Relaxed structures: TiAl

In TiAl, one Ti atom in 16 was replaced by Si, K or Y. All runs used one cell of 32 atoms, in which the atoms and the lattice relaxed.

Si substituting for Ti in TiAl (P4/mmm), 1 in 16, relaxed in r2SCAN:
{"group": "I4/mmm", "cell": {"a": 11.164, "c": 8.188}, "sites": [["Al", "16k", 0.125, 0.375, 0.25], ["Al", "16m", 0.1252, 0.1252, 0.2539], ["Si", "2a", 0, 0, 0], ["Ti", "2b", 0, 0, 0.5], ["Ti", "4c", 0, 0.5, 0], ["Ti", "8h", 0.2493, 0.2493, 0], ["Ti", "8i", 0, 0.2346, 0], ["Ti", "8j", 0, 0.2476, 0.5]]}

Si substituting for Ti in TiAl (P4/mmm), 1 in 16, relaxed in PBEsol:
{"group": "I4/mmm", "cell": {"a": 11.102, "c": 8.143}, "sites": [["Al", "16k", 0.125, 0.375, 0.25], ["Al", "16m", 0.1251, 0.1251, 0.2537], ["Si", "2a", 0, 0, 0], ["Ti", "2b", 0, 0, 0.5], ["Ti", "4c", 0, 0.5, 0], ["Ti", "8h", 0.2493, 0.2493, 0], ["Ti", "8i", 0, 0.2349, 0], ["Ti", "8j", 0, 0.2475, 0.5]]}

Si substituting for Ti in TiAl (P4/mmm), 1 in 16, relaxed in r2SCAN+SOC:
{"group": "I4/mmm", "cell": {"a": 11.166, "c": 8.183}, "sites": [["Al", "16k", 0.125, 0.375, 0.25], ["Al", "16m", 0.1252, 0.1252, 0.2539], ["Si", "2a", 0, 0, 0], ["Ti", "2b", 0, 0, 0.5], ["Ti", "4c", 0, 0.5, 0], ["Ti", "8h", 0.2493, 0.2493, 0], ["Ti", "8i", 0, 0.2346, 0], ["Ti", "8j", 0, 0.2475, 0.5]]}

Si substituting for Ti in TiAl (P4/mmm), 1 in 16, relaxed in HSE06:
{"group": "I4/mmm", "cell": {"a": 11.162, "c": 8.177}, "sites": [["Al", "16k", 0.1249, 0.3751, 0.25], ["Al", "16m", 0.1257, 0.1257, 0.2554], ["Si", "2a", 0, 0, 0], ["Ti", "2b", 0, 0, 0.5], ["Ti", "4c", 0, 0.5, 0], ["Ti", "8h", 0.2488, 0.2488, 0], ["Ti", "8i", 0, 0.2338, 0], ["Ti", "8j", 0, 0.2476, 0.5]]}

K substituting for Ti in TiAl (P4/mmm), 1 in 16, relaxed in r2SCAN:
{"group": "I4/mmm", "cell": {"a": 11.401, "c": 8.151}, "sites": [["Al", "16k", 0.1244, 0.3756, 0.25], ["Al", "16m", 0.1316, 0.1316, 0.259], ["K", "2a", 0, 0, 0], ["Ti", "2b", 0, 0, 0.5], ["Ti", "4c", 0, 0.5, 0], ["Ti", "8h", 0.2471, 0.2471, 0], ["Ti", "8i", 0, 0.2564, 0], ["Ti", "8j", 0, 0.2501, 0.5]]}

K substituting for Ti in TiAl (P4/mmm), 1 in 16, relaxed in PBEsol:
{"group": "I4/mmm", "cell": {"a": 11.341, "c": 8.083}, "sites": [["Al", "16k", 0.1244, 0.3756, 0.25], ["Al", "16m", 0.131, 0.131, 0.2586], ["K", "2a", 0, 0, 0], ["Ti", "2b", 0, 0, 0.5], ["Ti", "4c", 0, 0.5, 0], ["Ti", "8h", 0.2472, 0.2472, 0], ["Ti", "8i", 0, 0.2569, 0], ["Ti", "8j", 0, 0.2505, 0.5]]}

K substituting for Ti in TiAl (P4/mmm), 1 in 16, relaxed in r2SCAN+SOC:
{"group": "I4/mmm", "cell": {"a": 11.401, "c": 8.15}, "sites": [["Al", "16k", 0.1244, 0.3756, 0.25], ["Al", "16m", 0.1316, 0.1316, 0.259], ["K", "2a", 0, 0, 0], ["Ti", "2b", 0, 0, 0.5], ["Ti", "4c", 0, 0.5, 0], ["Ti", "8h", 0.2471, 0.2471, 0], ["Ti", "8i", 0, 0.2564, 0], ["Ti", "8j", 0, 0.2502, 0.5]]}

K substituting for Ti in TiAl (P4/mmm), 1 in 16, relaxed in HSE06:
{"group": "I4/mmm", "cell": {"a": 11.384, "c": 8.156}, "sites": [["Al", "16k", 0.1246, 0.3754, 0.25], ["Al", "16m", 0.1315, 0.1315, 0.2585], ["K", "2a", 0, 0, 0], ["Ti", "2b", 0, 0, 0.5], ["Ti", "4c", 0, 0.5, 0], ["Ti", "8h", 0.2473, 0.2473, 0], ["Ti", "8i", 0, 0.2579, 0], ["Ti", "8j", 0, 0.249, 0.5]]}

Y substituting for Ti in TiAl (P4/mmm), 1 in 16, relaxed in r2SCAN:
{"group": "I4/mmm", "cell": {"a": 11.366, "c": 8.158}, "sites": [["Al", "16k", 0.1247, 0.3753, 0.25], ["Al", "16m", 0.1295, 0.1295, 0.257], ["Ti", "2b", 0, 0, 0.5], ["Ti", "4c", 0, 0.5, 0], ["Ti", "8h", 0.2481, 0.2481, 0], ["Ti", "8i", 0, 0.2579, 0], ["Ti", "8j", 0, 0.252, 0.5], ["Y", "2a", 0, 0, 0]]}

Y substituting for Ti in TiAl (P4/mmm), 1 in 16, relaxed in PBEsol:
{"group": "I4/mmm", "cell": {"a": 11.294, "c": 8.112}, "sites": [["Al", "16k", 0.1247, 0.3753, 0.25], ["Al", "16m", 0.1293, 0.1293, 0.2569], ["Ti", "2b", 0, 0, 0.5], ["Ti", "4c", 0, 0.5, 0], ["Ti", "8h", 0.2481, 0.2481, 0], ["Ti", "8i", 0, 0.2578, 0], ["Ti", "8j", 0, 0.2523, 0.5], ["Y", "2a", 0, 0, 0]]}

Y substituting for Ti in TiAl (P4/mmm), 1 in 16, relaxed in r2SCAN+SOC:
{"group": "I4/mmm", "cell": {"a": 11.362, "c": 8.164}, "sites": [["Al", "16k", 0.1247, 0.3753, 0.25], ["Al", "16m", 0.1295, 0.1295, 0.257], ["Ti", "2b", 0, 0, 0.5], ["Ti", "4c", 0, 0.5, 0], ["Ti", "8h", 0.2481, 0.2481, 0], ["Ti", "8i", 0, 0.2579, 0], ["Ti", "8j", 0, 0.2519, 0.5], ["Y", "2a", 0, 0, 0]]}

Y substituting for Ti in TiAl (P4/mmm), 1 in 16, relaxed in HSE06:
{"group": "I4/mmm", "cell": {"a": 11.355, "c": 8.16}, "sites": [["Al", "16k", 0.1248, 0.3752, 0.25], ["Al", "16m", 0.1294, 0.1294, 0.2569], ["Ti", "2b", 0, 0, 0.5], ["Ti", "4c", 0, 0.5, 0], ["Ti", "8h", 0.2483, 0.2483, 0], ["Ti", "8i", 0, 0.2585, 0], ["Ti", "8j", 0, 0.2514, 0.5], ["Y", "2a", 0, 0, 0]]}
